NbPt6Zn (Amm2)

NbPt6Zn was built from WPt6Zn (P4/mmm) by replacing W by Nb, then rearranging the Zn and Nb atoms into a pattern of space group Amm2.

VASP relaxed the cell in r2SCAN, with PBE PAW potentials (Zn, Nb_sv, Pt), a 450 eV cutoff, Gaussian smearing of 0.1 eV. A copy was also relaxed with the machine-learned potential PET-OMat-S.

Computing times, on virtual CPUs of a shared Intel Xeon server
Method | k-points | One run
r2SCAN (VASP) | 6×4×6 | not given
r2SCAN (GPAW) | 6×4×6 | 38 min on 8 CPUs
MS-B86bl (VASP) | 6×4×6 | not given
PET-OMat-S | n/a | under 1 s on 1 CPU
One run is the wall time to compute the 24-atom cell from scratch, at fixed geometry with those k-points, plus any analysis of its bands, orbitals and charges, which differs between methods.

The density of states is a broadened average over interpolated bands, and can be 20% or more from the value at the Fermi level itself. The k-mesh alone can make changes of about 3% in the density of states, so its trend here is hardly resolved.

Method | Formation energy (eV/atom) | Volume per atom (Å³) | Bulk modulus (GPa) | Density of states within 0.4 eV of E_F (states/eV per atom)
r2SCAN | −0.605 | 15.25 | n/a | 0.46
PET-OMat-S | −0.550 | 15.58 | 213 | n/a

It has no band gap in r2SCAN, and the states at the Fermi level are mainly Pt d.

At 0 K, PET-OMat-S finds no imaginary vibration in a supercell of 48 atoms. In r2SCAN another ordering, of space group P4/mmm, lies 6 meV/atom lower.

Orthorhombic, Amm2 (No. 38), with a = 7.844 Å, b = 5.581 Å, c = 16.714 Å
Zn 2b (1/2, 0, 0.9992), 2b (1/2, 0, 0.3357), 2a (0, 0, 0.9974)
Nb 2b (1/2, 0, 0.6630), 2a (0, 0, 0.3372), 2a (0, 0, 0.6675)
Pt 2a (0, 0, 0.5007), 2a (0, 0, 0.8314), 2a (0, 0, 0.1683), 2b (1/2, 0, 0.5005), 2b (1/2, 0, 0.8320), 2b (1/2, 0, 0.1678), 8f (0.248, 0.248, 0.4158), 8f (0.250, 0.251, 0.2497), 8f (0.250, 0.253, 0.0843)